LaCd2Ge2 (P-3m1)

This crystal was built from LaAl2Ge2 (P-3m1) by replacing Al by Cd.

PBEsol: plane-wave DFT (VASP), gave the structure
PET-OMat-S: machine-learned potential, relaxed for itself

Computing times, on virtual CPUs of a shared server
Method | k-points | One run
PBEsol (VASP) | 11×11×6 | 3.7 min on 1 CPU
LAK (VASP) | 11×11×6 | 3.9 min on 4 CPUs
PET-OMat-S | n/a | under 1 s on 1 CPU
One run is the wall time to compute the 5-atom cell from scratch, at fixed geometry with those k-points, plus any analysis of its bands, orbitals and charges, which differs between methods.

The plasma energy is the unscreened one, from the bands' slopes on the Fermi surface, which was sampled on a fine grid of its own, and not on the k-mesh. It is not the plasmon's energy, which is shifted by transitions between bands. Among metals that have been measured, Drude fits to optical data mostly come within 10% of such values for simple and noble metals. They are up to about 40% lower for transition metals and their compounds, and lower still for strongly correlated ones. The mean over directions is a root mean square. The product ρλ of resistivity and mean free path follows from the Fermi surface alone, which was sampled on a fine grid of its own, and not on the k-mesh. It assumes one mean free path λ for all electrons, and gives neither ρ nor λ by itself. The smaller it is, the less resistivity a thin film's or wire's surfaces add. As a guide to real films it is rough: among metals that have been measured, fits to resistivity against thickness match it for some, and are larger for most, at times tenfold. The mean over directions is a harmonic one.

data_LaCd2Ge2
_symmetry_space_group_name_H-M 'P-3m1'
_symmetry_Int_Tables_number 164
_cell_length_a 4.453
_cell_length_b 4.453
_cell_length_c 7.037
_cell_angle_alpha 90
_cell_angle_beta 90
_cell_angle_gamma 120
loop_
_atom_site_label
_atom_site_fract_x
_atom_site_fract_y
_atom_site_fract_z
Cd1 0.6667 0.3333 0.3597
Ge1 0.3333 0.6667 0.2401
La1 0 0 0

At 0 K, PET-OMat-S finds no imaginary vibration in a supercell of 40 atoms.

Property | PBEsol | PET-OMat-S
Formation energy (eV/atom) | −0.373 | −0.370
Volume per atom (Å³) | 24.17 | 25.39
Drude plasma energy (mean over directions), in eV | 4.69 | n/a
Resistivity times mean free path, ρλ (mean over directions), in 10⁻¹⁶ Ω m² | 15.4 | n/a

It has no band gap in PBEsol.